Relaxed structures: Ba2Pd4InSn3

In Ba2Pd4InSn3, one Pd atom in 12 (site 2 of 3) was replaced by Zn or Au. All runs used one cell of 30 atoms, in which the atoms and the lattice relaxed.

Ba2Pd4InSn3 (C222), relaxed in PBEsol (doubtful: the k-mesh, or the interpolation on it, may be too coarse):
{"group": "C222", "cell": {"a": 6.663, "b": 6.68, "c": 10.674}, "sites": [["Ba", "4k", 0.25, 0.25, 0.7546], ["In", "2c", 0, 0.5, 0.5], ["Pd", "2a", 0, 0, 0], ["Pd", "2b", 0, 0.5, 0], ["Pd", "4k", 0.25, 0.25, 0.3705], ["Sn", "2d", 0, 0, 0.5], ["Sn", "4k", 0.25, 0.25, 0.1186]]}

Ba2Pd4InSn3 (C222), relaxed in r2SCAN (doubtful: the k-mesh, or the interpolation on it, may be too coarse):
{"group": "C222", "cell": {"a": 6.742, "b": 6.753, "c": 10.776}, "sites": [["Ba", "4k", 0.25, 0.25, 0.7548], ["In", "2c", 0, 0.5, 0.5], ["Pd", "2a", 0, 0, 0], ["Pd", "2b", 0, 0.5, 0], ["Pd", "4k", 0.25, 0.25, 0.3707], ["Sn", "2d", 0, 0, 0.5], ["Sn", "4k", 0.25, 0.25, 0.1168]]}

Zn substituting for Pd (site 2 of 3) in Ba2Pd4InSn3 (C222), 1 in 12, relaxed in PBEsol:
{"group": "C222", "cell": {"a": 6.665, "b": 20.031, "c": 10.693}, "sites": [["Ba", "4k", 0.25, 0.25, 0.2429], ["Ba", "8l", 0.2485, 0.4164, 0.7545], ["In", "2c", 0, 0.5, 0.5], ["In", "4h", 0, 0.1681, 0.5], ["Pd", "2a", 0, 0, 0], ["Pd", "4g", 0, 0.1642, 0], ["Pd", "4g", 0, 0.334, 0], ["Pd", "4k", 0.25, 0.25, 0.6329], ["Pd", "8l", 0.249, 0.0842, 0.3741], ["Sn", "2d", 0, 0, 0.5], ["Sn", "4h", 0, 0.3322, 0.5], ["Sn", "4k", 0.25, 0.25, 0.8847], ["Sn", "8l", 0.2489, 0.0827, 0.1239], ["Zn", "2b", 0, 0.5, 0]]}

Zn substituting for Pd (site 2 of 3) in Ba2Pd4InSn3 (C222), 1 in 12, relaxed in r2SCAN:
{"group": "C222", "cell": {"a": 6.739, "b": 20.24, "c": 10.808}, "sites": [["Ba", "4k", 0.25, 0.25, 0.2423], ["Ba", "8l", 0.2482, 0.4163, 0.7545], ["In", "2c", 0, 0.5, 0.5], ["In", "4h", 0, 0.1686, 0.5], ["Pd", "2a", 0, 0, 0], ["Pd", "4g", 0, 0.1637, 0], ["Pd", "4g", 0, 0.3342, 0], ["Pd", "4k", 0.25, 0.25, 0.6336], ["Pd", "8l", 0.2487, 0.0844, 0.3751], ["Sn", "2d", 0, 0, 0.5], ["Sn", "4h", 0, 0.3318, 0.5], ["Sn", "4k", 0.25, 0.25, 0.8873], ["Sn", "8l", 0.2489, 0.0824, 0.1231], ["Zn", "2b", 0, 0.5, 0]]}

Au substituting for Pd (site 2 of 3) in Ba2Pd4InSn3 (C222), 1 in 12, relaxed in PBEsol:
{"group": "C222", "cell": {"a": 6.671, "b": 20.096, "c": 10.69}, "sites": [["Au", "2b", 0, 0.5, 0], ["Ba", "4k", 0.25, 0.25, 0.2478], ["Ba", "8l", 0.2479, 0.4174, 0.7551], ["In", "2c", 0, 0.5, 0.5], ["In", "4h", 0, 0.1655, 0.5], ["Pd", "2a", 0, 0, 0], ["Pd", "4g", 0, 0.1698, 0], ["Pd", "4g", 0, 0.3302, 0], ["Pd", "4k", 0.25, 0.25, 0.6254], ["Pd", "8l", 0.2498, 0.0828, 0.3705], ["Sn", "2d", 0, 0, 0.5], ["Sn", "4h", 0, 0.3343, 0.5], ["Sn", "4k", 0.25, 0.25, 0.8762], ["Sn", "8l", 0.2445, 0.0863, 0.1197]]}

Au substituting for Pd (site 2 of 3) in Ba2Pd4InSn3 (C222), 1 in 12, relaxed in r2SCAN:
{"group": "C222", "cell": {"a": 6.749, "b": 20.298, "c": 10.799}, "sites": [["Au", "2b", 0, 0.5, 0], ["Ba", "4k", 0.25, 0.25, 0.247], ["Ba", "8l", 0.2477, 0.4172, 0.7552], ["In", "2c", 0, 0.5, 0.5], ["In", "4h", 0, 0.1658, 0.5], ["Pd", "2a", 0, 0, 0], ["Pd", "4g", 0, 0.1689, 0], ["Pd", "4g", 0, 0.3308, 0], ["Pd", "4k", 0.25, 0.25, 0.6262], ["Pd", "8l", 0.2496, 0.0831, 0.3715], ["Sn", "2d", 0, 0, 0.5], ["Sn", "4h", 0, 0.3339, 0.5], ["Sn", "4k", 0.25, 0.25, 0.8793], ["Sn", "8l", 0.2447, 0.0858, 0.1189]]}
